Relaxed structures: Hg4SeTe3

One point defect at a time was put into Hg4SeTe3: Te vacancy (site 3 of 3); Hg interstitial. The perfect cell has 32 atoms. Its lattice was held, and the atoms relaxed.

A neutral Te vacancy (site 3 of 3) in Hg4SeTe3 (R3m), 32-atom cell, relaxed in PBE (VASP):
{"group": "R3m", "cell": {"a": 9.288, "c": 45.414}, "sites": [["Hg", "3a", 0, 0, 0.2479], ["Hg", "3a", 0, 0, 0.5074], ["Hg", "3a", 0, 0, 0.7342], ["Hg", "3a", 0, 0, 0.9947], ["Hg", "9b", 0.0015, 0.5008, 0.999], ["Hg", "9b", 0.0032, 0.5016, 0.247], ["Hg", "9b", 0.0143, 0.5072, 0.7499], ["Hg", "9b", 0.2001, 0.4002, 0.8417], ["Se", "3a", 0, 0, 0.5649], ["Se", "9b", 0.0041, 0.5021, 0.5646], ["Te", "3a", 0, 0, 0.0592], ["Te", "3a", 0, 0, 0.3108], ["Te", "9b", 0.0032, 0.5016, 0.3108], ["Te", "9b", 0.011, 0.5055, 0.0628], ["Te", "9b", 0.1719, 0.3438, 0.1463]]}

A neutral Hg interstitial in Hg4SeTe3 (R3m), 32-atom cell, spin-polarized, relaxed in PBE (VASP):
{"group": "R3", "cell": {"a": 9.288, "c": 45.414}, "sites": [["Hg", "3a", 0, 0, 0.2466], ["Hg", "3a", 0, 0, 0.4226], ["Hg", "3a", 0, 0, 0.4929], ["Hg", "3a", 0, 0, 0.7321], ["Hg", "3a", 0, 0, 0.9926], ["Hg", "9b", 0.0134, 0.5154, 0.2515], ["Hg", "9b", 0.0138, 0.5349, 0.0035], ["Hg", "9b", 0.026, 0.5273, 0.5016], ["Hg", "9b", 0.0532, 0.5961, 0.7526], ["Se", "3a", 0, 0, 0.0579], ["Se", "9b", 0.1692, 0.3401, 0.3956], ["Te", "3a", 0, 0, 0.3116], ["Te", "3a", 0, 0, 0.5583], ["Te", "3a", 0, 0, 0.8057], ["Te", "9b", 0.0064, 0.4981, 0.5636], ["Te", "9b", 0.0099, 0.4885, 0.314], ["Te", "9b", 0.0149, 0.5026, 0.8126]]}
